Relaxed structures: SnSi5C6

In SnSi5C6, one Si atom in 15 (site 2 of 5) was replaced by B, Ge or In. All runs used one cell of 36 atoms, in which the atoms and the lattice relaxed.

B substituting for Si (site 2 of 5) in SnSi5C6 (Cm), 1 in 15, relaxed in r2SCAN (VASP):
36
Lattice="-5.8399 -4.6757 0.016 -5.8399 4.6757 0.016 2.0452 0 -7.2603" pbc="T T T"
C -1.297 -1.571 -6.301
C -7.137 0.013 -6.285
C -1.3 1.559 -6.288
C -3.978 -3.117 -6.15
C -3.982 0.004 -6.146
C -3.982 3.113 -6.146
Si -3.017 1.559 -5.563
Si -2.996 -1.579 -5.539
Si -8.836 0.02 -5.523
Si -5.653 -3.117 -5.178
Si -5.674 0.024 -5.157
Si -5.674 3.094 -5.157
C -5.788 -1.559 -4.124
C 0.052 0.001 -4.14
C -5.892 1.559 -4.076
C -2.636 -1.645 -3.666
C -8.476 0.086 -3.65
C -2.706 1.559 -3.691
Si -1.666 -0.034 -3.252
Si -7.506 -1.525 -3.236
B -7.482 1.559 -3.229
Si -4.381 -1.576 -2.861
Si -4.456 1.559 -2.863
Si -10.221 0.017 -2.845
C -4.641 -3.117 -1.826
C -4.631 -0.008 -1.84
C -4.631 3.126 -1.84
C -7.112 1.559 -1.515
C -7.104 -1.562 -1.383
C -1.264 0.003 -1.399
Si -6.228 0.016 -0.864
Si -6.228 3.102 -0.864
Si -6.212 -3.117 -0.829
Sn -8.954 -1.556 -0.384
Sn -3.114 -0.002 -0.4
Sn -8.912 1.559 -0.427

B substituting for Si (site 2 of 5) in SnSi5C6 (Cm), 1 in 15, relaxed in PBEsol (VASP):
36
Lattice="-5.8374 -4.6739 0.0171 -5.8374 4.6739 0.0171 2.0456 0 -7.2531" pbc="T T T"
C -1.298 -1.571 -6.298
C -7.135 0.013 -6.281
C -1.301 1.558 -6.284
C -3.978 -3.116 -6.144
C -3.984 0.004 -6.14
C -3.984 3.112 -6.14
Si -3.02 1.558 -5.558
Si -2.999 -1.578 -5.533
Si -8.836 0.02 -5.516
Si -5.648 -3.116 -5.173
Si -5.671 0.025 -5.15
Si -5.671 3.091 -5.15
C -5.783 -1.559 -4.118
C 0.054 0.001 -4.135
C -5.904 1.558 -4.064
C -2.624 -1.658 -3.658
C -2.706 1.558 -3.686
C -8.462 0.1 -3.641
Si -1.665 -0.035 -3.251
Si -7.503 -1.523 -3.234
B -7.482 1.558 -3.229
Si -4.372 -1.577 -2.857
Si -4.454 1.558 -2.859
Si -10.21 0.019 -2.84
C -4.636 -3.116 -1.819
C -4.626 -0.01 -1.835
C -4.626 3.125 -1.835
C -7.111 1.558 -1.526
C -7.101 -1.561 -1.381
C -1.264 0.003 -1.398
Si -6.226 0.017 -0.859
Si -6.226 3.099 -0.859
Si -6.209 -3.116 -0.823
Sn -8.947 -1.556 -0.382
Sn -3.109 -0.002 -0.399
Sn -8.902 1.558 -0.425

Ge substituting for Si (site 2 of 5) in SnSi5C6 (Cm), 1 in 15, relaxed in r2SCAN (VASP):
36
Lattice="-5.875 -4.7363 0.0085 -5.875 4.7363 0.0085 2.0481 0 -7.2931" pbc="T T T"
C -1.308 -1.577 -6.328
C -7.183 -0.002 -6.32
C -1.307 1.579 -6.337
C -4.001 -3.158 -6.181
C -3.997 -0.004 -6.189
C -3.997 3.162 -6.189
Si -3.031 -1.57 -5.615
Si -8.906 -0.009 -5.607
Si -3.026 1.579 -5.612
Si -5.705 -3.158 -5.217
Si -5.692 -0.005 -5.228
Si -5.692 3.163 -5.228
C -5.838 -1.577 -4.159
C 0.037 -0.002 -4.168
C -5.765 1.579 -4.192
C -2.751 -1.523 -3.732
C -8.626 -0.056 -3.723
C -2.704 1.579 -3.716
Si -7.555 -1.588 -3.264
Si -1.68 0.009 -3.273
Ge -7.549 1.579 -3.269
Si -4.467 -1.569 -2.871
Si -10.342 -0.01 -2.862
Si -4.437 1.579 -2.87
C -4.658 -3.158 -1.854
C -4.667 0.004 -1.846
C -4.667 3.153 -1.846
C -7.144 -1.577 -1.4
C -1.269 -0.002 -1.408
C -7.136 1.579 -1.333
Si -6.255 -3.158 -0.849
Si -6.252 -0.002 -0.836
Si -6.252 3.159 -0.836
Sn -9.009 -1.577 -0.377
Sn -3.134 -0.002 -0.385
Sn -9.018 1.579 -0.366

Ge substituting for Si (site 2 of 5) in SnSi5C6 (Cm), 1 in 15, relaxed in PBEsol (VASP):
36
Lattice="-5.8739 -4.7363 0.0086 -5.8739 4.7363 0.0086 2.0477 0 -7.2885" pbc="T T T"
C -1.31 -1.577 -6.327
C -7.184 -0.002 -6.319
C -1.309 1.579 -6.335
C -4.003 -3.158 -6.178
C -3.999 -0.004 -6.186
C -3.999 3.161 -6.186
Si -3.036 -1.571 -5.612
Si -8.91 -0.008 -5.604
Si -3.032 1.579 -5.608
Si -5.703 -3.158 -5.214
Si -5.69 -0.006 -5.225
Si -5.69 3.163 -5.225
C -5.836 -1.577 -4.157
C 0.038 -0.002 -4.166
C -5.766 1.579 -4.189
C -2.748 -1.526 -3.728
C -8.622 -0.053 -3.719
C -2.704 1.579 -3.714
Si -7.554 -1.588 -3.264
Si -1.68 0.009 -3.273
Ge -7.547 1.579 -3.269
Si -4.464 -1.57 -2.867
Si -10.338 -0.009 -2.858
Si -4.434 1.579 -2.866
C -4.655 -3.158 -1.85
C -4.663 0.004 -1.842
C -4.663 3.153 -1.842
C -7.142 -1.577 -1.399
C -1.268 -0.001 -1.408
C -7.136 1.579 -1.336
Si -6.253 -3.158 -0.844
Si -6.251 -0.002 -0.832
Si -6.251 3.159 -0.832
Sn -9.004 -1.577 -0.378
Sn -3.13 -0.001 -0.386
Sn -9.013 1.579 -0.366

In substituting for Si (site 2 of 5) in SnSi5C6 (Cm), 1 in 15, relaxed in r2SCAN (VASP):
36
Lattice="-5.9256 -4.7441 0.0066 -5.9256 4.7441 0.0066 2.0632 0 -7.348" pbc="T T T"
C -1.318 -1.578 -6.353
C -1.319 1.581 -6.381
C -7.244 -0.004 -6.347
C -4.011 -0.023 -6.258
C -4.011 3.186 -6.258
C -4.035 -3.163 -6.225
Si -3.062 -1.556 -5.644
Si -8.988 -0.025 -5.637
Si -3.058 1.581 -5.642
Si -5.753 -3.163 -5.254
Si -5.699 -0.001 -5.283
Si -5.699 3.164 -5.283
C -5.659 1.581 -4.3
C -5.91 -1.572 -4.195
C 0.016 -0.009 -4.201
C -2.877 -1.394 -3.795
C -8.802 -0.187 -3.788
C -2.699 1.581 -3.735
Si -7.638 -1.594 -3.298
Si -1.713 0.013 -3.304
In -7.605 1.581 -3.317
Si -4.524 -1.542 -2.908
Si -10.449 -0.04 -2.901
Si -4.443 1.581 -2.91
C -4.704 -3.163 -1.877
C -4.723 0.017 -1.851
C -4.723 3.146 -1.851
C -7.212 -1.575 -1.413
C -1.286 -0.007 -1.42
C -7.185 1.581 -1.188
Si -6.312 -3.163 -0.86
Si -6.304 0.006 -0.824
Si -6.304 3.156 -0.824
Sn -9.091 -1.574 -0.401
Sn -3.166 -0.008 -0.407
Sn -9.108 1.581 -0.372

In substituting for Si (site 2 of 5) in SnSi5C6 (Cm), 1 in 15, relaxed in PBEsol (VASP):
36
Lattice="-5.9217 -4.7433 0.0072 -5.9217 4.7433 0.0072 2.0626 0 -7.3413" pbc="T T T"
C -1.318 -1.577 -6.351
C -1.321 1.581 -6.378
C -7.24 -0.004 -6.344
C -4.01 -0.023 -6.252
C -4.01 3.185 -6.252
C -4.034 -3.162 -6.22
Si -3.063 -1.559 -5.64
Si -8.985 -0.022 -5.633
Si -3.063 1.581 -5.636
Si -5.694 -0.004 -5.279
Si -5.694 3.166 -5.279
Si -5.748 -3.162 -5.249
C -5.655 1.581 -4.296
C -5.906 -1.572 -4.191
C 0.016 -0.009 -4.198
C -2.871 -1.399 -3.789
C -8.792 -0.182 -3.781
C -2.697 1.581 -3.731
Si -7.631 -1.593 -3.295
Si -1.709 0.012 -3.302
In -7.596 1.581 -3.317
Si -4.52 -1.545 -2.901
Si -10.442 -0.037 -2.893
Si -4.437 1.581 -2.903
C -4.701 -3.162 -1.87
C -4.717 0.017 -1.846
C -4.717 3.146 -1.846
C -7.207 -1.575 -1.411
C -1.285 -0.006 -1.419
C -7.183 1.581 -1.194
Si -6.309 -3.162 -0.853
Si -6.3 0.004 -0.82
Si -6.3 3.158 -0.82
Sn -9.083 -1.574 -0.399
Sn -3.161 -0.007 -0.406
Sn -9.101 1.581 -0.371
